Computed properties of Hf3Ti3O (Cm)

The starting structure is that of Ti6O (P-31m), with half of the Ti replaced by Hf in one ordered arrangement.

We optimised the atoms and lattice with plane-wave PBE in VASP, keeping the symmetry. We then ran LAK (VASP) on the result. For comparison we relaxed it with the machine-learned potential MACE-MPA-0.

Computing times, on virtual CPUs of a shared server
Method | k-points | One run
PBE (VASP) | 9×9×8 | 4.2 min on 4 CPUs
LAK (VASP) | 9×9×8 | 7.1 min on 12 CPUs
MACE-MPA-0 | n/a | under 1 s on 1 CPU
One run is the wall time to compute the 7-atom cell from scratch, at fixed geometry with those k-points, plus any analysis of its bands, orbitals and charges, which differs between methods.

The density of states is a broadened average over interpolated bands, and can be 20% or more from the value at the Fermi level itself.

The crystal is monoclinic (Cm). Its primitive cell in extended XYZ format, in Å:
7
Lattice="2.6979 -4.6149 0.0063 2.6979 4.6149 0.0063 0.0117 0 4.9269" pbc="T T T"
O 5.404 0 4.921
Ti 4.501 1.472 3.673
Ti 3.649 0 1.261
Ti 4.501 -1.472 3.673
Hf 3.548 -3.028 1.292
Hf 3.548 3.028 1.292
Hf 1.874 0 3.66

Property | Method and value
Formation energy (eV/atom) | PBE gives −0.776, MACE-MPA-0 gives −0.791
Bulk modulus (GPa) | MACE-MPA-0 gives 132
Density of states within 0.4 eV of E_F (states/eV per atom) | PBE gives 0.86, LAK gives 0.66

At 0 K, MACE-MPA-0 finds no imaginary vibration in a supercell of 56 atoms.